Relaxed structures: SnGe4Te5

Biaxial strain was applied to SnGe4Te5 in the (001) plane. Positive strain is tensile. Indices refer to the conventional cell of the ordered crystal (Cm). On the hexagonal axes of the simpler crystal in which Ge and Sn aren't told apart, (001) is of the type {0001}. The atoms and the rest of the lattice relaxed, so that the only stress is the imposed one.

SnGe4Te5 (Cm), -1.2% biaxial strain in the (001) plane, relaxed in r2SCAN (VASP):
{"group": "Cm", "cell": {"a": 7.266, "b": 21.007, "c": 4.475, "beta": 122.39}, "sites": [["Ge", "4b", 0.1872, 0.3991, 0.9669], ["Ge", "4b", 0.1905, 0.2029, 0.9742], ["Sn", "2a", 0.2041, 0, 0.0112], ["Te", "2a", 0.2184, 0.5, 0.5806], ["Te", "4b", 0.2316, 0.1055, 0.5848], ["Te", "4b", 0.232, 0.3008, 0.5857]]}

SnGe4Te5 (Cm), -1.2% biaxial strain in the (001) plane, relaxed in PBE (GPAW):
{"group": "Cm", "cell": {"a": 7.324, "b": 21.167, "c": 4.425, "beta": 123.12}, "sites": [["Ge", "4b", 0.1905, 0.3991, 0.9777], ["Ge", "4b", 0.193, 0.2028, 0.9843], ["Sn", "2a", 0.2058, 0, 0.0127], ["Te", "2a", 0.2174, 0.5, 0.5742], ["Te", "4b", 0.2283, 0.1061, 0.5741], ["Te", "4b", 0.2291, 0.301, 0.5779]]}

SnGe4Te5 (Cm), +1.2% biaxial strain in the (001) plane, relaxed in r2SCAN (VASP):
{"group": "Cm", "cell": {"a": 7.443, "b": 21.517, "c": 4.413, "beta": 123.75}, "sites": [["Ge", "4b", 0.1875, 0.3986, 0.9708], ["Ge", "4b", 0.1901, 0.2026, 0.9751], ["Sn", "2a", 0.2046, 0, 0.0097], ["Te", "2a", 0.2172, 0.5, 0.5831], ["Te", "4b", 0.2315, 0.3008, 0.5838], ["Te", "4b", 0.2325, 0.1058, 0.5814]]}

SnGe4Te5 (Cm), +1.2% biaxial strain in the (001) plane, relaxed in PBE (GPAW):
{"group": "Cm", "cell": {"a": 7.502, "b": 21.681, "c": 4.372, "beta": 124.3}, "sites": [["Ge", "4b", 0.1897, 0.3987, 0.9804], ["Ge", "4b", 0.1914, 0.2026, 0.9861], ["Sn", "2a", 0.2053, 0, 0.0115], ["Te", "2a", 0.2168, 0.5, 0.5748], ["Te", "4b", 0.23, 0.301, 0.5763], ["Te", "4b", 0.2304, 0.1065, 0.5716]]}

SnGe4Te5 (Cm), +2.4% biaxial strain in the (001) plane, relaxed in r2SCAN (VASP):
{"group": "Cm", "cell": {"a": 7.53, "b": 21.772, "c": 4.38, "beta": 124.31}, "sites": [["Ge", "4b", 0.311, 0.2974, 0.0228], ["Ge", "4b", 0.3135, 0.1015, 0.0279], ["Sn", "2a", 0.2959, 0.5, 0.9908], ["Te", "2a", 0.283, 0, 0.4175], ["Te", "4b", 0.2659, 0.394, 0.4205], ["Te", "4b", 0.2676, 0.1993, 0.4171]]}

SnGe4Te5 (Cm), +2.4% biaxial strain in the (001) plane, relaxed in PBE (GPAW):
{"group": "Cm", "cell": {"a": 7.59, "b": 21.938, "c": 4.306, "beta": 124.55}, "sites": [["Ge", "4b", 0.3139, 0.2972, 0.6214], ["Ge", "4b", 0.314, 0.1011, 0.6131], ["Sn", "2a", 0.2982, 0.5, 0.6112], ["Te", "2a", 0.2811, 0, 0.1279], ["Te", "4b", 0.2644, 0.393, 0.0957], ["Te", "4b", 0.2655, 0.1988, 0.1027]]}

SnGe4Te5 (Cm), +2.4% biaxial strain in the (001) plane, other dimensions held, relaxed in r2SCAN (VASP):
{"group": "Cm", "cell": {"a": 7.531, "b": 21.772, "c": 4.472, "beta": 123.73}, "sites": [["Ge", "4b", 0.1851, 0.3985, 0.965], ["Ge", "4b", 0.1889, 0.2026, 0.9693], ["Sn", "2a", 0.2041, 0, 0.0062], ["Te", "2a", 0.2168, 0.5, 0.5887], ["Te", "4b", 0.2332, 0.3006, 0.5888], ["Te", "4b", 0.2349, 0.1057, 0.5869]]}

SnGe4Te5 (Cm), +2.4% biaxial strain in the (001) plane, other dimensions held, relaxed in PBE (GPAW):
{"group": "Cm", "cell": {"a": 7.591, "b": 21.938, "c": 4.432, "beta": 124.39}, "sites": [["Ge", "4b", 0.3098, 0.2975, 0.0207], ["Ge", "4b", 0.3122, 0.1016, 0.0263], ["Sn", "2a", 0.2946, 0.5, 0.9924], ["Te", "2a", 0.2837, 0, 0.4177], ["Te", "4b", 0.2676, 0.3936, 0.4227], ["Te", "4b", 0.2687, 0.1992, 0.4178]]}
